Relaxed structures: Ga2AlP3

In Ga2AlP3, one Al atom in 4 (site 1 of 2) was replaced by Si, Cd or Sn. All runs used one cell of 24 atoms, in which the atoms and the lattice relaxed.

Ga2AlP3 (Pm), relaxed in r2SCAN+D3(BJ)-ATM:
{"group": "Pm", "cell": {"a": 6.666, "b": 3.849, "c": 9.427, "beta": 90.0}, "sites": [["Al", "1a", 0.6672, 0, 0.3336], ["Al", "1b", 0.5003, 0.5, 0.9996], ["Ga", "1a", 0.0004, 0, 0.0001], ["Ga", "1a", 0.3328, 0, 0.666], ["Ga", "1b", 0.1661, 0.5, 0.3335], ["Ga", "1b", 0.8335, 0.5, 0.6672], ["P", "1a", 0.0001, 0, 0.7503], ["P", "1a", 0.3331, 0, 0.4163], ["P", "1a", 0.6668, 0, 0.0832], ["P", "1b", 0.1668, 0.5, 0.0834], ["P", "1b", 0.4995, 0.5, 0.7494], ["P", "1b", 0.8334, 0.5, 0.4173]]}

Ga2AlP3 (Pm), relaxed in HSE06:
{"group": "Pm", "cell": {"a": 6.698, "b": 3.868, "c": 9.474, "beta": 90.0}, "sites": [["Al", "1a", 0.667, 0, 0.3334], ["Al", "1b", 0.5003, 0.5, 0.9998], ["Ga", "1a", 0.0002, 0, 0], ["Ga", "1a", 0.333, 0, 0.6664], ["Ga", "1b", 0.1664, 0.5, 0.3335], ["Ga", "1b", 0.8333, 0.5, 0.6669], ["P", "1a", 0.3336, 0, 0.4165], ["P", "1a", 0.6664, 0, 0.0833], ["P", "1a", 0, 0, 0.7501], ["P", "1b", 0.1671, 0.5, 0.0833], ["P", "1b", 0.4997, 0.5, 0.75], ["P", "1b", 0.8329, 0.5, 0.4168]]}

Si substituting for Al (site 1 of 2) in Ga2AlP3 (Pm), 1 in 4, relaxed in r2SCAN:
24
Lattice="6.6937 -3.8557 -0.0026 -6.6937 -3.8557 0.0026 0.0035 -3.8557 -9.3658" pbc="T T T"
Si -3.328 -9.639 -9.353
P -1.158 -9.639 -8.608
P -4.432 -7.753 -8.626
P 2.262 -7.67 -8.629
P -1.118 -5.784 -8.585
Al 2.24 -7.7 -6.25
Al 2.24 -3.867 -6.25
Ga -1.111 -5.784 -6.233
Ga 5.556 -5.784 -6.216
P -5.57 -5.784 -5.502
P 1.117 -5.784 -5.474
P -2.239 -7.697 -5.45
P -2.239 -3.87 -5.45
Ga 1.115 -5.784 -3.124
Ga 4.471 -3.861 -3.095
Ga -2.223 -3.85 -3.093
Ga 1.108 -1.928 -3.118
P 3.343 -5.784 -2.352
P 0.003 -7.71 -2.347
P -3.344 -5.784 -2.271
P 0.003 -3.857 -2.347
Ga -0.012 -3.838 -0.003
Al -3.327 -1.928 -0.009
Ga -0.012 -0.018 -0.003

Si substituting for Al (site 1 of 2) in Ga2AlP3 (Pm), 1 in 4, relaxed in PBEsol:
24
Lattice="6.6749 -3.8461 0.0019 -6.6749 -3.8461 -0.0019 -0.0027 -3.8461 -9.3513" pbc="T T T"
Si -3.325 -9.615 -9.347
P -1.158 -9.615 -8.591
P -4.427 -7.736 -8.616
P 2.248 -7.648 -8.614
P -1.118 -5.769 -8.566
Al 2.231 -7.68 -6.239
Ga -1.111 -5.769 -6.221
Ga 5.535 -5.769 -6.202
Al 2.231 -3.858 -6.239
P -5.561 -5.769 -5.498
P 1.109 -5.769 -5.46
P -2.234 -7.677 -5.44
P -2.234 -3.861 -5.44
Ga 1.11 -5.769 -3.117
Ga 4.456 -3.852 -3.087
Ga -2.219 -3.841 -3.089
Ga 1.105 -1.923 -3.117
P 0.001 -7.691 -2.343
P -3.337 -5.769 -2.276
P 3.331 -5.769 -2.348
P 0.001 -3.847 -2.343
Ga -0.013 -3.826 -0.006
Al -3.317 -1.923 -0.011
Ga -0.013 -0.02 -0.006

Si substituting for Al (site 1 of 2) in Ga2AlP3 (Pm), 1 in 4, relaxed in r2SCAN+D3(BJ)-ATM:
24
Lattice="6.6706 -3.8422 -0.0026 -6.6706 -3.8422 0.0026 0.0036 -3.8422 -9.3312" pbc="T T T"
Si -3.317 -9.605 -9.318
P -1.153 -9.605 -8.576
P -4.417 -7.726 -8.595
P 2.254 -7.642 -8.598
P -1.114 -5.763 -8.553
Al 2.233 -7.673 -6.227
Ga -1.107 -5.763 -6.21
Ga 5.537 -5.763 -6.193
Al 2.233 -3.854 -6.227
P -5.551 -5.763 -5.482
P 1.113 -5.763 -5.454
P -2.231 -7.67 -5.43
P -2.231 -3.857 -5.43
Ga 1.111 -5.763 -3.112
Ga -2.215 -3.837 -3.081
Ga 4.456 -3.848 -3.083
Ga 1.105 -1.921 -3.107
P 0.004 -7.683 -2.338
P -3.332 -5.763 -2.263
P 3.331 -5.763 -2.344
P 0.004 -3.843 -2.338
Ga -0.012 -3.824 -0.003
Al -3.316 -1.921 -0.009
Ga -0.012 -0.018 -0.003

Si substituting for Al (site 1 of 2) in Ga2AlP3 (Pm), 1 in 4, relaxed in HSE06:
24
Lattice="6.6979 -3.8632 0.0025 -6.6979 -3.8632 -0.0025 -0.0035 -3.8632 -9.3797" pbc="T T T"
Si -3.338 -9.658 -9.363
P -1.165 -9.658 -8.622
P -4.438 -7.772 -8.642
P 2.26 -7.681 -8.64
P -1.129 -5.795 -8.602
Al 2.237 -7.713 -6.259
Al 2.237 -3.877 -6.259
Ga -1.118 -5.795 -6.247
Ga 5.556 -5.795 -6.221
P -2.247 -7.712 -5.459
P -5.573 -5.795 -5.519
P 1.116 -5.795 -5.486
P -2.247 -3.878 -5.459
Ga 1.114 -5.795 -3.131
Ga -2.229 -3.857 -3.094
Ga 4.469 -3.87 -3.091
Ga 1.111 -1.932 -3.124
P 0.003 -7.726 -2.353
P 0.003 -3.864 -2.353
P -3.349 -5.795 -2.265
P 3.341 -5.795 -2.349
Ga -0.01 -3.844 -0.004
Al -3.332 -1.932 -0.013
Ga -0.01 -0.019 -0.004

Cd substituting for Al (site 1 of 2) in Ga2AlP3 (Pm), 1 in 4, relaxed in r2SCAN:
24
Lattice="6.7029 -3.8715 -0.0093 -6.7029 -3.8715 0.0093 0.0132 -3.8715 -9.5695" pbc="T T T"
P -1.103 -5.807 -8.765
P -1.011 -9.679 -8.727
P 2.192 -7.837 -8.702
P -4.511 -7.649 -8.692
Ga -1.083 -9.679 -6.393
Al 2.224 -7.76 -6.352
Ga -1.104 -5.807 -6.381
Al 2.224 -3.854 -6.352
P -2.214 -7.757 -5.607
P 1.123 -5.807 -5.562
P -2.214 -3.858 -5.607
P -5.594 -5.807 -5.516
Ga -2.221 -7.747 -3.235
Ga 1.122 -5.807 -3.182
Ga -2.221 -3.867 -3.235
Ga 1.119 -1.936 -3.18
P -3.329 -5.807 -2.524
P 0.003 -7.742 -2.378
P 3.366 -5.807 -2.405
P 0.003 -3.872 -2.378
Ga 0 -7.742 -0.007
Cd -3.375 -5.807 -0.04
Al 3.344 -5.807 -0.017
Ga 0 -3.872 -0.007

Cd substituting for Al (site 1 of 2) in Ga2AlP3 (Pm), 1 in 4, relaxed in PBEsol:
24
Lattice="6.6931 -3.8599 -0.0115 -6.6931 -3.8599 0.0115 0.0164 -3.8599 -9.5314" pbc="T T T"
P -1.022 -9.65 -8.7
P 2.195 -7.802 -8.677
P -4.499 -7.637 -8.665
P -1.096 -5.79 -8.731
Ga -1.078 -9.65 -6.37
Ga -1.099 -5.79 -6.357
Al 2.225 -7.736 -6.33
Al 2.225 -3.843 -6.33
P -2.207 -7.733 -5.584
P -2.207 -3.847 -5.584
P -5.585 -5.79 -5.492
P 1.121 -5.79 -5.539
Ga -2.216 -7.724 -3.219
Ga 1.121 -5.79 -3.168
Ga -2.216 -3.856 -3.219
Ga 1.117 -1.93 -3.162
P -3.325 -5.79 -2.505
P 0.002 -7.718 -2.367
P 3.362 -5.79 -2.4
P 0.002 -3.861 -2.367
Ga 0 -7.715 -0.001
Cd -3.368 -5.79 -0.034
Al 3.34 -5.79 -0.017
Ga 0 -3.864 -0.001

Cd substituting for Al (site 1 of 2) in Ga2AlP3 (Pm), 1 in 4, relaxed in r2SCAN+D3(BJ)-ATM:
24
Lattice="6.6783 -3.8575 -0.0089 -6.6783 -3.8575 0.0089 0.0125 -3.8575 -9.5377" pbc="T T T"
P -1.008 -9.644 -8.698
P 2.183 -7.808 -8.672
P -4.496 -7.622 -8.664
P -1.099 -5.786 -8.736
Ga -1.079 -9.644 -6.372
Ga -1.1 -5.786 -6.36
Al 2.216 -7.732 -6.33
Al 2.216 -3.84 -6.33
P -2.206 -7.729 -5.589
P -2.206 -3.844 -5.589
P -5.574 -5.786 -5.497
P 1.118 -5.786 -5.543
Ga -2.213 -7.719 -3.225
Ga 1.117 -5.786 -3.171
Ga -2.213 -3.853 -3.225
Ga 1.114 -1.929 -3.168
P -3.316 -5.786 -2.516
P 0.002 -7.714 -2.37
P 3.354 -5.786 -2.397
P 0.002 -3.858 -2.37
Ga -0.001 -7.715 -0.008
Cd -3.363 -5.786 -0.041
Al 3.332 -5.786 -0.018
Ga -0.001 -3.857 -0.008

Cd substituting for Al (site 1 of 2) in Ga2AlP3 (Pm), 1 in 4, relaxed in HSE06:
24
Lattice="6.7117 -3.8741 -0.0051 -6.7117 -3.8741 0.0051 0.0071 -3.8741 -9.6006" pbc="T T T"
P -1.112 -5.811 -8.793
P -1.015 -9.685 -8.749
P 2.187 -7.849 -8.723
P -4.525 -7.647 -8.718
Ga -1.086 -9.685 -6.41
Al 2.226 -7.767 -6.37
Ga -1.11 -5.811 -6.401
Al 2.226 -3.855 -6.37
P -2.225 -7.762 -5.624
P 1.124 -5.811 -5.584
P -2.225 -3.86 -5.624
P -5.602 -5.811 -5.539
Ga -2.229 -7.75 -3.246
Ga 1.122 -5.811 -3.195
Ga -2.229 -3.872 -3.246
Ga 1.121 -1.937 -3.194
P -3.339 -5.811 -2.526
P 0 -7.748 -2.39
P 3.368 -5.811 -2.408
P 0 -3.875 -2.39
Ga -0.001 -7.75 -0.015
Cd -3.375 -5.811 -0.042
Al 3.355 -5.811 -0.021
Ga -0.001 -3.873 -0.015

Sn substituting for Al (site 1 of 2) in Ga2AlP3 (Pm), 1 in 4, relaxed in r2SCAN:
24
Lattice="6.7324 -3.8977 -0.0067 -6.7324 -3.8977 0.0067 0.0095 -3.8977 -9.4937" pbc="T T T"
Sn 3.355 -5.847 -9.485
P -0.991 -9.744 -8.661
P 2.185 -7.931 -8.651
P -1.107 -5.847 -8.7
P -4.548 -7.66 -8.644
Al 2.238 -7.812 -6.28
Ga -1.107 -5.847 -6.32
Ga 5.626 -5.847 -6.305
Al 2.238 -3.882 -6.28
P -2.233 -7.797 -5.56
P -2.233 -3.897 -5.56
P -5.614 -5.847 -5.503
P 1.134 -5.847 -5.539
Ga -2.219 -7.819 -3.196
Ga 1.127 -5.847 -3.166
Ga -2.219 -3.874 -3.196
Ga 1.094 -1.949 -3.159
P -3.351 -5.847 -2.516
P 0.006 -7.789 -2.374
P 3.377 -5.847 -2.395
P 0.006 -3.904 -2.374
Ga -0.02 -3.881 -0.016
Ga 6.713 -3.914 -0.023
Al -3.339 -1.949 -0.021

Sn substituting for Al (site 1 of 2) in Ga2AlP3 (Pm), 1 in 4, relaxed in PBEsol:
24
Lattice="6.7251 -3.8825 -0.0061 -6.7251 -3.8825 0.0061 0.0087 -3.8825 -9.4675" pbc="T T T"
Sn 3.367 -5.824 -9.462
P -1.111 -5.824 -8.67
P -0.978 -9.706 -8.634
P 2.177 -7.891 -8.629
P -4.548 -7.639 -8.623
Al 2.237 -7.776 -6.26
Ga -1.106 -5.824 -6.298
Ga 5.623 -5.824 -6.284
Al 2.237 -3.871 -6.26
P -2.23 -7.767 -5.546
P -5.608 -5.824 -5.489
P 1.127 -5.824 -5.519
P -2.23 -3.881 -5.546
Ga 1.124 -5.824 -3.154
Ga -2.218 -3.856 -3.188
Ga 4.507 -3.909 -3.194
Ga 1.091 -1.941 -3.148
P -3.351 -5.824 -2.513
P 0.001 -7.759 -2.369
P 3.369 -5.824 -2.393
P 0.001 -3.888 -2.369
Ga -0.022 -3.858 -0.02
Al -3.334 -1.941 -0.023
Ga -0.022 -0.025 -0.02

Sn substituting for Al (site 1 of 2) in Ga2AlP3 (Pm), 1 in 4, relaxed in r2SCAN+D3(BJ)-ATM:
24
Lattice="6.7073 -3.8829 -0.0077 -6.7073 -3.8829 0.0077 0.0108 -3.8829 -9.4584" pbc="T T T"
Sn 3.343 -5.824 -9.45
P -1.101 -5.824 -8.666
P -0.987 -9.707 -8.628
P 2.178 -7.901 -8.619
P -4.53 -7.631 -8.612
Al 2.23 -7.782 -6.256
Ga -1.102 -5.824 -6.296
Ga 5.606 -5.824 -6.281
Al 2.23 -3.867 -6.256
P -2.224 -7.766 -5.539
P -5.593 -5.824 -5.481
P 1.13 -5.824 -5.519
P -2.224 -3.882 -5.539
Ga -2.211 -7.79 -3.183
Ga 1.123 -5.824 -3.156
Ga -2.211 -3.859 -3.183
Ga 1.09 -1.941 -3.146
P -3.339 -5.824 -2.505
P 0.006 -7.759 -2.366
P 3.365 -5.824 -2.388
P 0.006 -3.89 -2.366
Ga -0.021 -3.866 -0.017
Ga 6.687 -3.9 -0.025
Al -3.324 -1.941 -0.023
